Relaxed structures: ZrTiN2

The amount of C in ZrTiN2 was varied, by putting it in place of one N atom (site 1 of 8) in cells of 32 and 16 atoms. In each cell the atoms and the lattice relaxed.

ZrTiN2 (P4mm), relaxed in r2SCAN:
{"group": "P4mm", "cell": {"a": 3.138, "c": 17.748}, "sites": [["N", "1a", 0, 0, 0.2521], ["N", "1a", 0, 0, 0.5018], ["N", "1a", 0, 0, 0.7522], ["N", "1a", 0, 0, 0.995], ["N", "1b", 0.5, 0.5, 0.1255], ["N", "1b", 0.5, 0.5, 0.3766], ["N", "1b", 0.5, 0.5, 0.6277], ["N", "1b", 0.5, 0.5, 0.8691], ["Ti", "1a", 0, 0, 0.8679], ["Ti", "1b", 0.5, 0.5, 0.2505], ["Ti", "1b", 0.5, 0.5, 0.5022], ["Ti", "1b", 0.5, 0.5, 0.7548], ["Zr", "1a", 0, 0, 0.129], ["Zr", "1a", 0, 0, 0.377], ["Zr", "1a", 0, 0, 0.6265], ["Zr", "1b", 0.5, 0.5, 0.9921]]}

ZrTiN2 (P4mm), relaxed in PBEsol:
{"group": "P4mm", "cell": {"a": 3.117, "c": 17.598}, "sites": [["N", "1a", 0, 0, 0.2518], ["N", "1a", 0, 0, 0.5018], ["N", "1a", 0, 0, 0.7525], ["N", "1a", 0, 0, 0.9948], ["N", "1b", 0.5, 0.5, 0.126], ["N", "1b", 0.5, 0.5, 0.3764], ["N", "1b", 0.5, 0.5, 0.6276], ["N", "1b", 0.5, 0.5, 0.8691], ["Ti", "1a", 0, 0, 0.8686], ["Ti", "1b", 0.5, 0.5, 0.2505], ["Ti", "1b", 0.5, 0.5, 0.5021], ["Ti", "1b", 0.5, 0.5, 0.7542], ["Zr", "1a", 0, 0, 0.1282], ["Zr", "1a", 0, 0, 0.3768], ["Zr", "1a", 0, 0, 0.6266], ["Zr", "1b", 0.5, 0.5, 0.9929]]}

ZrTiN2 (P4mm), relaxed in r2SCAN+D3(BJ)-ATM:
{"group": "P4mm", "cell": {"a": 3.132, "c": 17.703}, "sites": [["N", "1a", 0, 0, 0.2521], ["N", "1a", 0, 0, 0.5018], ["N", "1a", 0, 0, 0.7522], ["N", "1a", 0, 0, 0.9951], ["N", "1b", 0.5, 0.5, 0.1255], ["N", "1b", 0.5, 0.5, 0.3766], ["N", "1b", 0.5, 0.5, 0.6277], ["N", "1b", 0.5, 0.5, 0.8691], ["Ti", "1a", 0, 0, 0.868], ["Ti", "1b", 0.5, 0.5, 0.2505], ["Ti", "1b", 0.5, 0.5, 0.5022], ["Ti", "1b", 0.5, 0.5, 0.7547], ["Zr", "1a", 0, 0, 0.1289], ["Zr", "1a", 0, 0, 0.3769], ["Zr", "1a", 0, 0, 0.6265], ["Zr", "1b", 0.5, 0.5, 0.9922]]}

ZrTiN2 (P4mm), relaxed in HSE06:
{"group": "P4mm", "cell": {"a": 3.12, "c": 17.658}, "sites": [["N", "1a", 0, 0, 0.2523], ["N", "1a", 0, 0, 0.5018], ["N", "1a", 0, 0, 0.7521], ["N", "1a", 0, 0, 0.9952], ["N", "1b", 0.5, 0.5, 0.1251], ["N", "1b", 0.5, 0.5, 0.3766], ["N", "1b", 0.5, 0.5, 0.6281], ["N", "1b", 0.5, 0.5, 0.8689], ["Ti", "1a", 0, 0, 0.8679], ["Ti", "1b", 0.5, 0.5, 0.2502], ["Ti", "1b", 0.5, 0.5, 0.5024], ["Ti", "1b", 0.5, 0.5, 0.7551], ["Zr", "1a", 0, 0, 0.1291], ["Zr", "1a", 0, 0, 0.377], ["Zr", "1a", 0, 0, 0.6263], ["Zr", "1b", 0.5, 0.5, 0.9919]]}

C substituting for N (site 1 of 8) in ZrTiN2 (P4mm), 6.25% C, relaxed in r2SCAN:
32
Lattice="-3.1475 3.1475 0 -3.1475 -3.1475 0 3.1475 0 17.7314" pbc="T T T"
Zr 0 0 2.242
N -1.574 -1.574 2.259
Zr -3.148 0 2.302
N -1.574 1.574 2.259
Ti -1.574 -1.574 4.464
N -3.148 0 4.472
N 0 0 4.469
Ti -1.574 1.574 4.464
N -1.574 -1.574 6.685
Zr -3.148 0 6.678
Zr 0 0 6.694
N -1.574 1.574 6.685
Ti -1.574 -1.574 8.899
N -3.148 0 8.895
N 0 0 8.906
Ti -1.574 1.574 8.899
N -1.574 -1.574 11.118
Zr -3.148 0 11.101
Zr 0 0 11.119
N -1.574 1.574 11.118
N -3.148 0 13.336
N 0 0 13.333
Ti -1.574 -1.574 13.367
Ti -1.574 1.574 13.367
N -1.574 -1.574 15.396
Ti -3.148 0 15.421
Ti 0 0 15.369
N -1.574 1.574 15.396
Zr -1.574 -1.574 17.591
C -3.148 0 17.633
N 0 0 17.637
Zr -1.574 1.574 17.591

C substituting for N (site 1 of 8) in ZrTiN2 (P4mm), 6.25% C, relaxed in PBEsol:
32
Lattice="-3.1259 3.1259 0 -3.1259 -3.1259 0 3.1259 0 17.585" pbc="T T T"
N -1.563 -1.563 2.244
Zr 0 0 2.225
N -1.563 1.563 2.244
Zr -3.126 0 2.263
Ti -1.563 -1.563 4.427
N -3.126 0 4.428
N 0 0 4.43
Ti -1.563 1.563 4.427
N -1.563 -1.563 6.629
Zr -3.126 0 6.623
Zr 0 0 6.634
N -1.563 1.563 6.629
Ti -1.563 -1.563 8.825
N -3.126 0 8.822
N 0 0 8.831
Ti -1.563 1.563 8.825
N -1.563 -1.563 11.022
Zr -3.126 0 11.014
Zr 0 0 11.028
N -1.563 1.563 11.022
Ti -1.563 -1.563 13.245
N -3.126 0 13.231
N 0 0 13.231
Ti -1.563 1.563 13.245
N -1.563 -1.563 15.271
Ti -3.126 0 15.297
Ti 0 0 15.259
N -1.563 1.563 15.271
Zr -1.563 -1.563 17.46
C -3.126 0 17.48
N 0 0 17.486
Zr -1.563 1.563 17.46

C substituting for N (site 1 of 8) in ZrTiN2 (P4mm), 6.25% C, relaxed in r2SCAN+D3(BJ)-ATM:
32
Lattice="-3.1405 3.1405 0 -3.1405 -3.1405 0 3.1405 0 17.6895" pbc="T T T"
Zr 0 0 2.237
N -1.57 -1.57 2.253
Zr -3.14 0 2.293
N -1.57 1.57 2.253
Ti -1.57 -1.57 4.454
N -3.14 0 4.46
N 0 0 4.458
Ti -1.57 1.57 4.454
N -1.57 -1.57 6.669
Zr -3.14 0 6.662
Zr 0 0 6.677
N -1.57 1.57 6.669
Ti -1.57 -1.57 8.878
N -3.141 0 8.873
N 0 0 8.885
Ti -1.57 1.57 8.878
N -1.57 -1.57 11.092
Zr -3.14 0 11.075
Zr 0 0 11.092
N -1.57 1.57 11.092
Ti -1.57 -1.57 13.334
N -3.14 0 13.305
N 0 0 13.303
Ti -1.57 1.57 13.334
Ti 0 0 15.335
N -1.57 -1.57 15.36
Ti -3.14 0 15.386
N -1.57 1.57 15.36
Zr -1.57 -1.57 17.552
C -3.14 0 17.591
N 0 0 17.595
Zr -1.57 1.57 17.552

C substituting for N (site 1 of 8) in ZrTiN2 (P4mm), 6.25% C, relaxed in HSE06:
32
Lattice="-3.1294 3.1294 0 -3.1294 -3.1294 0 3.1294 0 17.6387" pbc="T T T"
N -1.565 -1.565 2.242
Zr 0 0 2.217
N -1.565 1.565 2.242
Zr -3.129 0 2.3
Ti -1.565 -1.565 4.433
N 0 0 4.442
Ti -1.565 1.565 4.433
N -3.129 0 4.454
N -1.565 -1.565 6.648
Zr -3.129 0 6.64
N -1.565 1.565 6.648
Zr 0 0 6.666
N -3.129 0 8.843
Ti -1.565 -1.565 8.858
N 0 0 8.863
Ti -1.565 1.565 8.858
Zr -3.129 0 11.033
N -1.565 -1.565 11.068
Zr 0 0 11.066
N -1.565 1.565 11.068
Ti -1.565 -1.565 13.301
N -3.129 0 13.271
N 0 0 13.263
Ti -1.565 1.565 13.301
N -1.565 -1.565 15.314
Ti 0 0 15.28
N -1.565 1.565 15.314
Ti -3.129 0 15.352
Zr -1.565 -1.565 17.499
C -3.129 0 17.535
N 0 0 17.545
Zr -1.565 1.565 17.499

C substituting for N (site 1 of 8) in ZrTiN2 (P4mm), 12.5% C, relaxed in r2SCAN:
16
Lattice="3.1566 0 0 0 3.1566 0 0 0 17.7165" pbc="T T T"
Zr 0 0 2.244
N 1.578 1.578 2.287
N 0 0 4.463
Ti 1.578 1.578 4.481
Zr 0 0 6.684
N 1.578 1.578 6.682
N 0 0 8.895
Ti 1.578 1.578 8.887
Zr 0 0 11.1
N 1.578 1.578 11.102
N 0 0 13.326
Ti 1.578 1.578 13.345
Ti 0 0 15.4
N 1.578 1.578 15.368
C 0 0 17.608
Zr 1.578 1.578 17.578

C substituting for N (site 1 of 8) in ZrTiN2 (P4mm), 12.5% C, relaxed in PBEsol:
16
Lattice="3.1336 0 0 0 3.1336 0 0 0 17.5832" pbc="T T T"
Zr 0 0 2.226
N 1.567 1.567 2.267
N 0 0 4.427
Ti 1.567 1.567 4.445
Zr 0 0 6.632
N 1.567 1.567 6.631
N 0 0 8.828
Ti 1.567 1.567 8.819
Zr 0 0 11.019
N 1.567 1.567 11.014
N 0 0 13.23
Ti 1.567 1.567 13.236
Ti 0 0 15.288
N 1.567 1.567 15.257
C 0 0 17.472
Zr 1.567 1.567 17.457

C substituting for N (site 1 of 8) in ZrTiN2 (P4mm), 12.5% C, relaxed in r2SCAN+D3(BJ)-ATM:
16
Lattice="3.1494 0 0 0 3.1494 0 0 0 17.6759" pbc="T T T"
Zr 0 0 2.238
N 1.575 1.575 2.281
N 0 0 4.452
Ti 1.575 1.575 4.471
Zr 0 0 6.668
N 1.575 1.575 6.668
N 0 0 8.874
Ti 1.575 1.575 8.867
Zr 0 0 11.075
N 1.575 1.575 11.077
N 0 0 13.296
Ti 1.575 1.575 13.312
N 1.575 1.575 15.332
Ti 0 0 15.365
Zr 1.575 1.575 17.539
C 0 0 17.568

C substituting for N (site 1 of 8) in ZrTiN2 (P4mm), 12.5% C, relaxed in HSE06:
16
Lattice="3.1388 0 0 0 3.1388 0 0 0 17.6157" pbc="T T T"
Zr 0 0 2.228
N 1.569 1.569 2.271
N 0 0 4.435
Ti 1.569 1.569 4.457
Zr 0 0 6.646
N 1.569 1.569 6.647
N 0 0 8.843
Ti 1.569 1.569 8.842
Zr 0 0 11.035
N 1.569 1.569 11.047
N 0 0 13.256
Ti 1.569 1.569 13.267
Ti 0 0 15.316
N 1.569 1.569 15.275
C 0 0 17.503
Zr 1.569 1.569 17.475
